Crystal record: Pd2Cu3 (C2/m)

The starting structure is a calculated one from the Alexandria database (agm005529494).

Method
We optimised the atoms and lattice with plane-wave r2SCAN, keeping the symmetry. For comparison we relaxed it with the hybrid HSE06.

Computing times, on virtual CPUs of a shared AMD EPYC server
Method | k-points | One run
r2SCAN | 11×11×9 | 99 s on 1 CPU
r2SCAN+rVV10 | 11×11×9 | 51 s on 1 CPU
HSE06 | 9×9×7 | 38 s on 6 CPUs
One run is the wall time to compute the 5-atom cell from scratch, at fixed geometry with those k-points, plus any analysis of its bands, orbitals and charges, which differs between methods.

The plasma energy is the unscreened one, from the bands' slopes on the Fermi surface, which was sampled on a fine grid of its own, and not on the k-mesh. It is not the plasmon's energy, which is shifted by transitions between bands. Among metals that have been measured, Drude fits to optical data mostly come within 10% of such values for simple and noble metals. They are up to about 40% lower for transition metals and their compounds, and lower still for strongly correlated ones. The mean over directions is a root mean square. The resistivity is only the part that phonons cause in a perfect, ordered crystal, by the Boltzmann equation with harmonic phonons and no thermal expansion. In tests, half of 74 compounds measured 1.1 to 2 times r2SCAN's value, or 1.2 to 2.1 times PBEsol's, in part from their defects. A quarter measured more, carbides often several times as much, and a few about a third less than was computed. The mean over directions is the inverse of the mean conductivity, and is near a polycrystal's value. HSE06 tends to make a metal's bands too wide and its moments too large, so a GGA is often nearer to measurement.

Structure
data_Pd2Cu3
_symmetry_space_group_name_H-M 'C2/m'
_symmetry_Int_Tables_number 12
_cell_length_a 8.223
_cell_length_b 3.754
_cell_length_c 5.824
_cell_angle_alpha 90
_cell_angle_beta 133.91
_cell_angle_gamma 90
loop_
_atom_site_label
_atom_site_fract_x
_atom_site_fract_y
_atom_site_fract_z
Cu1 0 0 0
Cu2 0.1976 0 0.5947
Pd1 0.4079 0 0.2004

Properties
Method | Formation energy (eV/atom) | Volume per atom (Å³) | Resistivity from phonons at 300 K (mean over directions), in μΩ cm | Drude plasma energy (mean over directions), in eV
r2SCAN | −0.109 | 12.95 | 2.78 | 5.88
HSE06 | −0.183 | 13.28 | n/a | n/a

It has no band gap in r2SCAN, and the states at the Fermi level are mainly Pd d and Cu d. It has none in HSE06 either.

Experiment
A sample of this composition has been made, with a cell that fits Fm-3m (Friedrich et al., 2013).

Stability
At 0 K, r2SCAN finds no imaginary vibration in a supercell of 160 atoms.